Crystal record: AgSbO2 (Pma2)

This crystal was built from CuSbO2 (Pma2; itself made from PbO by substitution) by replacing Cu by Ag.

VASP relaxed the cell in PBE+D3(BJ), with PBE PAW potentials (O, Ag, Sb), a 520 eV cutoff, Gaussian smearing of 0.02 eV. That geometry also served for the hybrid HSE06 (VASP) and LAK (VASP). A copy was also relaxed with the machine-learned potential MACE-MPA-0+D3(BJ).

Computing times, on virtual CPUs of a shared server
Method | k-points | One run
PBE+D3(BJ) (VASP) | 6×4×5 | 73 s on 1 CPU
LAK (VASP) | 6×4×5 | 2.6 min on 4 CPUs
HSE06 (VASP) | 4×3×3 | 6 min on 4 CPUs
MACE-MPA-0+D3(BJ) | n/a | under 1 s on 1 CPU
One run is the wall time to compute the 8-atom cell from scratch, at fixed geometry with those k-points, plus any analysis of its bands, orbitals and charges, which differs between methods.

A machine-learned potential finds that this structure, once disturbed, distorts and gains at least 31 meV per atom. In PBE+D3(BJ), the conduction edge lies off the points of symmetry and was only roughly located, which at times puts the electron mass 10% or more off. In PBE+D3(BJ), the valence edge lies off the points of symmetry and was only roughly located, which at times puts the hole mass 10% or more off.

The crystal is orthorhombic (Pma2). Its primitive cell in POSCAR format:
AgSbO2
1.0
4.3364 0 0
0 5.6085 0
0 0 5.1175
O Ag Sb
4 2 2
Direct
0.25 0.7599 0.1588
0.75 0.6301 0.7653
0.25 0.3699 0.7653
0.75 0.2401 0.1588
0.75 0.7734 0.2977
0.25 0.2266 0.2977
0.25 0.7353 0.7782
0.75 0.2647 0.7782

Sb has 4 O at 1.95 to 2.25 Å.

Property | Method and value
Band gap (eV) | PBE+D3(BJ) gives 1.34, HSE06 gives 2.36, LAK gives 1.86
Formation energy (eV/atom) | PBE+D3(BJ) gives −0.819, MACE-MPA-0+D3(BJ) gives −0.940
Volume per atom (Å³) | PBE+D3(BJ) gives 15.56, MACE-MPA-0+D3(BJ) gives 15.54
Harmonic-mean electron mass (m_e) | PBE+D3(BJ) gives 0.325
Harmonic-mean hole mass (m_e) | PBE+D3(BJ) gives 2.69
Mean electronic permittivity | PBE+D3(BJ) gives 6.90

In PBE+D3(BJ) the gap is nearly direct; the valence edge is mainly Ag d and O p.

At 0 K, PBE+D3(BJ) finds it unstable, with imaginary vibration at the zone centre (down to 40i cm⁻¹).